Pb2Ga2Te5 (P-3m1)

This crystal was derived from Ge2Ga2Te5 (P-3m1; itself made from Ge2Sb2Te5 by substitution) by replacing Ge by Pb.

Our DFT code relaxed the cell in rVV10, with our DFT code's soft PAW datasets, plane waves to 420 eV, Gaussian smearing of 0.1 eV. That geometry also served for r2SCAN+SOC (our DFT code).

Computing times, on virtual CPUs of a shared Intel Xeon (Granite Rapids) server
Method | k-points | One run
rVV10 (our DFT code) | 9×9×2 | 78 s on 1 CPU
r2SCAN+SOC (our DFT code) | 9×9×2 | 6.4 min on 2 CPUs
One run is the wall time to compute the 9-atom cell from scratch, at fixed geometry with those k-points, plus any analysis of its bands, orbitals and charges, which differs between methods.

A machine-learned potential finds that this structure, once disturbed, distorts and gains at least 7 meV per atom. The density of states is a broadened average over interpolated bands, and can be 20% or more from the value at the Fermi level itself. The geometry comes from the rVV10 functional, which tends to make lattice constants too large, by up to about 3%.

The crystal is trigonal (P-3m1). Its primitive cell in POSCAR format:
Pb2Ga2Te5
1.0
4.4048 0 0
-2.2024 3.8147 0
0 0 16.8712
Ga Pb Te
2 2 5
Direct
0 0 0.6514
0 0 0.3486
0.3333 0.6667 0.8792
0.6667 0.3333 0.1208
0 0 0
0.6667 0.3333 0.7595
0.3333 0.6667 0.2405
0.3333 0.6667 0.5693
0.6667 0.3333 0.4307

At 0 K, rVV10 finds a vibration that is very soft or unstable.

Formation energy (eV/atom): rVV10 gives −0.213
Volume per atom (Å³): rVV10 gives 31.50
Density of states at E_F (states/eV per atom): rVV10 gives 0.46, r2SCAN+SOC gives 0.36
Highest phonon at Γ (cm⁻¹): rVV10 gives 131

It has no band gap in rVV10, and the states at the Fermi level are mainly Te p. With 11×11×3 k-points in place of 9×9×2, rVV10 gives a density of states at E_F of 0.50 states/eV per atom. Local-orbital LDA in the program SIESTA disagrees on the volume per atom, giving 28.63 Å³.